Relaxed structures: Sc2ZnSnO6

In Sc2ZnSnO6, every Sc atom was replaced by Al or Ga. Each began in the structure of Sc2ZnSnO6, and the atoms and the lattice relaxed within its symmetry.

Al2ZnSnO6 (P-6m2), held on the lattice of Sc2ZnSnO6, relaxed in PBEsol (VASP):
{"group": "P-6m2", "cell": {"a": 3.49, "c": 11.42}, "sites": [["Al", "2i", "2/3", "1/3", 0.219], ["O", "1e", "2/3", "1/3", 0], ["O", "1f", "2/3", "1/3", 0.5], ["O", "2g", 0, 0, 0.1821], ["O", "2h", "1/3", "2/3", 0.3243], ["Sn", "1d", "1/3", "2/3", 0.5], ["Zn", "1a", 0, 0, 0]]}
